Relaxed structures: BaMgAg

In BaMgAg, every Ag atom was replaced by Cu, Cd or Au. Each began in the structure of BaMgAg, and the atoms and the lattice relaxed within its symmetry.

BaMgAg (P-6m2), relaxed in PBEsol (our DFT code):
{"group": "P-6m2", "cell": {"a": 4.869, "c": 4.581}, "sites": [["Ag", "1d", "1/3", "2/3", 0.5], ["Ba", "1e", "2/3", "1/3", 0], ["Mg", "1b", 0, 0, 0.5]]}

BaMgAg (P-6m2), relaxed in LDA (VASP):
{"group": "P-6m2", "cell": {"a": 4.796, "c": 4.492}, "sites": [["Ag", "1d", "1/3", "2/3", 0.5], ["Ba", "1e", "2/3", "1/3", 0], ["Mg", "1b", 0, 0, 0.5]]}

BaMgAg (P-6m2), relaxed in SG4 (VASP):
{"group": "P-6m2", "cell": {"a": 4.896, "c": 4.555}, "sites": [["Ag", "1d", "1/3", "2/3", 0.5], ["Ba", "1e", "2/3", "1/3", 0], ["Mg", "1b", 0, 0, 0.5]]}

BaMgAg (P-6m2), relaxed in HSE06 (our DFT code):
{"group": "P-6m2", "cell": {"a": 4.993, "c": 4.725}, "sites": [["Ag", "1d", "1/3", "2/3", 0.5], ["Ba", "1e", "2/3", "1/3", 0], ["Mg", "1b", 0, 0, 0.5]]}

BaMgAg (P-6m2), relaxed in BLYP (SIESTA):
{"group": "P-6m2", "cell": {"a": 4.976, "c": 4.839}, "sites": [["Ag", "1d", "1/3", "2/3", 0.5], ["Ba", "1e", "2/3", "1/3", 0], ["Mg", "1b", 0, 0, 0.5]]}

BaMgCu (P-6m2), relaxed in PBEsol (our DFT code):
{"group": "P-6m2", "cell": {"a": 4.68, "c": 4.612}, "sites": [["Ba", "1e", "2/3", "1/3", 0], ["Cu", "1d", "1/3", "2/3", 0.5], ["Mg", "1b", 0, 0, 0.5]]}

BaMgCu (P-6m2), relaxed in LDA (VASP):
{"group": "P-6m2", "cell": {"a": 4.616, "c": 4.518}, "sites": [["Ba", "1e", "2/3", "1/3", 0], ["Cu", "1d", "1/3", "2/3", 0.5], ["Mg", "1b", 0, 0, 0.5]]}

BaMgCu (P-6m2), relaxed in SG4 (VASP):
{"group": "P-6m2", "cell": {"a": 4.701, "c": 4.609}, "sites": [["Ba", "1e", "2/3", "1/3", 0], ["Cu", "1d", "1/3", "2/3", 0.5], ["Mg", "1b", 0, 0, 0.5]]}

BaMgCu (P-6m2), relaxed in HSE06 (our DFT code):
{"group": "P-6m2", "cell": {"a": 4.826, "c": 4.727}, "sites": [["Ba", "1e", "2/3", "1/3", 0], ["Cu", "1d", "1/3", "2/3", 0.5], ["Mg", "1b", 0, 0, 0.5]]}

BaMgCu (P-6m2), relaxed in BLYP (SIESTA):
{"group": "P-6m2", "cell": {"a": 4.797, "c": 4.811}, "sites": [["Ba", "1e", "2/3", "1/3", 0], ["Cu", "1d", "1/3", "2/3", 0.5], ["Mg", "1b", 0, 0, 0.5]]}

BaMgCd (P-6m2), unstable to distortion according to a learned potential, relaxed in PBEsol (our DFT code):
{"group": "P-6m2", "cell": {"a": 5.293, "c": 3.929}, "sites": [["Ba", "1e", "2/3", "1/3", 0], ["Cd", "1d", "1/3", "2/3", 0.5], ["Mg", "1b", 0, 0, 0.5]]}

BaMgCd (P-6m2), unstable to distortion according to a learned potential, relaxed in LDA (VASP) (doubtful: it relaxed to a cell whose proportions differ from the given one's by over 8%):
{"group": "P-6m2", "cell": {"a": 5.225, "c": 3.809}, "sites": [["Ba", "1e", "2/3", "1/3", 0], ["Cd", "1d", "1/3", "2/3", 0.5], ["Mg", "1b", 0, 0, 0.5]]}

BaMgCd (P-6m2), unstable to distortion according to a learned potential, relaxed in SG4 (VASP):
{"group": "P-6m2", "cell": {"a": 5.321, "c": 3.888}, "sites": [["Ba", "1e", "2/3", "1/3", 0], ["Cd", "1d", "1/3", "2/3", 0.5], ["Mg", "1b", 0, 0, 0.5]]}

BaMgCd (P-6m2), unstable to distortion according to a learned potential, relaxed in HSE06 (our DFT code):
{"group": "P-6m2", "cell": {"a": 5.268, "c": 4.471}, "sites": [["Ba", "1e", "2/3", "1/3", 0], ["Cd", "1d", "1/3", "2/3", 0.5], ["Mg", "1b", 0, 0, 0.5]]}

BaMgCd (P-6m2), unstable to distortion according to a learned potential, relaxed in BLYP (SIESTA) (doubtful: it relaxed to a cell whose proportions differ from the given one's by over 8%):
{"group": "P-6m2", "cell": {"a": 5.237, "c": 4.593}, "sites": [["Ba", "1e", "2/3", "1/3", 0], ["Cd", "1d", "1/3", "2/3", 0.5], ["Mg", "1b", 0, 0, 0.5]]}

BaMgAu (P-6m2), relaxed in LDA (VASP):
{"group": "P-6m2", "cell": {"a": 4.692, "c": 4.499}, "sites": [["Au", "1d", "1/3", "2/3", 0.5], ["Ba", "1e", "2/3", "1/3", 0], ["Mg", "1b", 0, 0, 0.5]]}

BaMgAu (P-6m2), relaxed in SG4 (VASP):
{"group": "P-6m2", "cell": {"a": 4.757, "c": 4.571}, "sites": [["Au", "1d", "1/3", "2/3", 0.5], ["Ba", "1e", "2/3", "1/3", 0], ["Mg", "1b", 0, 0, 0.5]]}

BaMgAu (P-6m2), relaxed in HSE06 (our DFT code):
{"group": "P-6m2", "cell": {"a": 4.815, "c": 4.774}, "sites": [["Au", "1d", "1/3", "2/3", 0.5], ["Ba", "1e", "2/3", "1/3", 0], ["Mg", "1b", 0, 0, 0.5]]}

BaMgAu (P-6m2), relaxed in BLYP (SIESTA):
{"group": "P-6m2", "cell": {"a": 4.861, "c": 4.855}, "sites": [["Au", "1d", "1/3", "2/3", 0.5], ["Ba", "1e", "2/3", "1/3", 0], ["Mg", "1b", 0, 0, 0.5]]}

BaMgCd (P-6m2), held on the lattice of BaMgAg, relaxed in r2SCAN (our DFT code):
{"group": "P-6m2", "cell": {"a": 4.921, "c": 4.769}, "sites": [["Ba", "1e", "2/3", "1/3", 0], ["Cd", "1d", "1/3", "2/3", 0.5], ["Mg", "1b", 0, 0, 0.5]]}

BaMgCd (P-6m2), held on the lattice of BaMgAg, relaxed in PBEsol (our DFT code):
{"group": "P-6m2", "cell": {"a": 4.869, "c": 4.581}, "sites": [["Ba", "1e", "2/3", "1/3", 0], ["Cd", "1d", "1/3", "2/3", 0.5], ["Mg", "1b", 0, 0, 0.5]]}

BaMgCd (P-6m2), held on the lattice of BaMgAg, relaxed in LDA (VASP):
{"group": "P-6m2", "cell": {"a": 4.796, "c": 4.492}, "sites": [["Ba", "1e", "2/3", "1/3", 0], ["Cd", "1d", "1/3", "2/3", 0.5], ["Mg", "1b", 0, 0, 0.5]]}

BaMgCd (P-6m2), held on the lattice of BaMgAg, relaxed in SG4 (VASP):
{"group": "P-6m2", "cell": {"a": 4.895, "c": 4.555}, "sites": [["Ba", "1e", "2/3", "1/3", 0], ["Cd", "1d", "1/3", "2/3", 0.5], ["Mg", "1b", 0, 0, 0.5]]}

BaMgCd (P-6m2), held on the lattice of BaMgAg, relaxed in HSE06 (our DFT code):
{"group": "P-6m2", "cell": {"a": 4.993, "c": 4.725}, "sites": [["Ba", "1e", "2/3", "1/3", 0], ["Cd", "1d", "1/3", "2/3", 0.5], ["Mg", "1b", 0, 0, 0.5]]}

BaMgCd (P-6m2), held on the lattice of BaMgAg, relaxed in BLYP (SIESTA):
{"group": "P-6m2", "cell": {"a": 4.976, "c": 4.839}, "sites": [["Ba", "1e", "2/3", "1/3", 0], ["Cd", "1d", "1/3", "2/3", 0.5], ["Mg", "1b", 0, 0, 0.5]]}
